Relaxed structures: GaP

Films of GaP with (001) faces were cut to different thicknesses. Each has the bulk's composition, and bare surfaces. The in-plane lattice was held at the bulk's, and all atoms relaxed.

GaP (P42/mnm), relaxed in HSE06 (VASP):
{"group": "P4_2/mnm", "cell": {"a": 6.666, "c": 3.862}, "sites": [["Ga", "4f", 0.1762, 0.1762, 0], ["P", "4g", 0.1825, 0.8175, 0]]}

The (001) surface of GaP (P42/mnm), 3.8 Å film, relaxed in HSE06 (VASP):
8
Lattice="6.6666 0 0 0 6.6666 0 0 0 14.9233" pbc="T T F"
P 2.141 2.141 6.3
P 4.525 4.525 6.3
Ga 4.333 2.333 7.048
Ga 2.333 4.333 7.048
Ga 1 1 7.875
Ga 5.667 5.667 7.875
P 5.475 1.192 8.624
P 1.192 5.475 8.624

The (001) surface of GaP (P42/mnm), 3.8 Å film, relaxed in PBEsol (VASP):
8
Lattice="6.6396 0 0 0 6.6396 0 0 0 14.9233" pbc="T T F"
P 2.128 2.128 6.288
P 4.512 4.512 6.288
Ga 4.314 2.326 7.053
Ga 2.326 4.314 7.053
Ga 0.994 0.994 7.871
Ga 5.646 5.646 7.871
P 5.447 1.192 8.635
P 1.192 5.447 8.635

The (001) surface of GaP (P42/mnm), 3.8 Å film, relaxed in r2SCAN (VASP):
8
Lattice="6.6533 0 0 0 6.6533 0 0 0 14.9233" pbc="T T F"
P 2.128 2.128 6.304
P 4.525 4.525 6.304
Ga 4.319 2.334 7.04
Ga 2.334 4.319 7.04
Ga 0.992 0.992 7.883
Ga 5.661 5.661 7.883
P 5.455 1.199 8.62
P 1.199 5.455 8.62

The (001) surface of GaP (P42/mnm), 5.8 Å film, relaxed in HSE06 (VASP):
12
Lattice="6.6666 0 0 0 6.6666 0 0 0 16.8466" pbc="T T F"
P 2.053 2.053 6.322
P 4.614 4.614 6.322
Ga 4.302 2.364 6.83
Ga 2.364 4.302 6.83
P 5.51 1.156 8.423
Ga 1.288 1.288 8.423
Ga 5.379 5.379 8.423
P 1.156 5.51 8.423
Ga 4.302 2.364 10.017
Ga 2.364 4.302 10.017
P 2.053 2.053 10.525
P 4.614 4.614 10.525

The (001) surface of GaP (P42/mnm), 5.8 Å film, relaxed in PBEsol (VASP):
12
Lattice="6.6396 0 0 0 6.6396 0 0 0 16.8466" pbc="T T F"
P 2.035 2.035 6.317
P 4.604 4.604 6.317
Ga 4.281 2.359 6.843
Ga 2.359 4.281 6.843
P 5.493 1.146 8.423
Ga 1.289 1.289 8.423
Ga 5.351 5.351 8.423
P 1.146 5.493 8.423
Ga 4.281 2.359 10.004
Ga 2.359 4.281 10.004
P 2.035 2.035 10.53
P 4.604 4.604 10.53

The (001) surface of GaP (P42/mnm), 5.8 Å film, relaxed in r2SCAN (VASP):
12
Lattice="6.6533 0 0 0 6.6533 0 0 0 16.8466" pbc="T T F"
P 2.042 2.042 6.324
P 4.611 4.611 6.324
Ga 4.289 2.365 6.825
Ga 2.365 4.289 6.825
P 5.49 1.163 8.423
Ga 1.275 1.275 8.423
Ga 5.378 5.378 8.423
P 1.163 5.49 8.423
Ga 4.289 2.365 10.021
Ga 2.365 4.289 10.021
P 2.042 2.042 10.523
P 4.611 4.611 10.523

The (001) surface of GaP (P42/mnm), 7.7 Å film, relaxed in HSE06 (VASP):
16
Lattice="6.6666 0 0 0 6.6666 0 0 0 18.7699" pbc="T T F"
P 2.069 2.069 6.313
P 4.598 4.598 6.313
Ga 4.297 2.37 6.892
Ga 2.37 4.297 6.892
Ga 1.226 1.226 8.32
Ga 5.44 5.44 8.32
P 5.486 1.18 8.451
P 1.18 5.486 8.451
P 2.153 2.153 10.319
P 4.514 4.514 10.319
Ga 4.559 2.107 10.45
Ga 2.107 4.559 10.45
Ga 0.963 0.963 11.878
Ga 5.703 5.703 11.878
P 5.402 1.265 12.456
P 1.265 5.402 12.456

The (001) surface of GaP (P42/mnm), 7.7 Å film, relaxed in PBEsol (VASP):
16
Lattice="6.6396 0 0 0 6.6396 0 0 0 18.7699" pbc="T T F"
P 2.053 2.053 6.316
P 4.587 4.587 6.316
Ga 4.275 2.364 6.912
Ga 2.364 4.275 6.912
Ga 1.224 1.224 8.327
Ga 5.416 5.416 8.327
P 5.467 1.172 8.458
P 1.172 5.467 8.458
P 2.148 2.148 10.312
P 4.492 4.492 10.312
Ga 4.544 2.096 10.443
Ga 2.096 4.544 10.443
Ga 0.955 0.955 11.858
Ga 5.684 5.684 11.858
P 5.373 1.267 12.453
P 1.267 5.373 12.453

The (001) surface of GaP (P42/mnm), 7.7 Å film, relaxed in r2SCAN (VASP):
16
Lattice="6.6533 0 0 0 6.6533 0 0 0 18.7699" pbc="T T F"
P 2.058 2.058 6.318
P 4.595 4.595 6.318
Ga 4.284 2.369 6.886
Ga 2.369 4.284 6.886
Ga 1.219 1.219 8.324
Ga 5.435 5.435 8.324
P 5.469 1.185 8.449
P 1.185 5.469 8.449
P 2.142 2.142 10.321
P 4.511 4.511 10.321
Ga 4.545 2.108 10.446
Ga 2.108 4.545 10.446
Ga 0.957 0.957 11.884
Ga 5.696 5.696 11.884
P 5.385 1.268 12.452
P 1.268 5.385 12.452
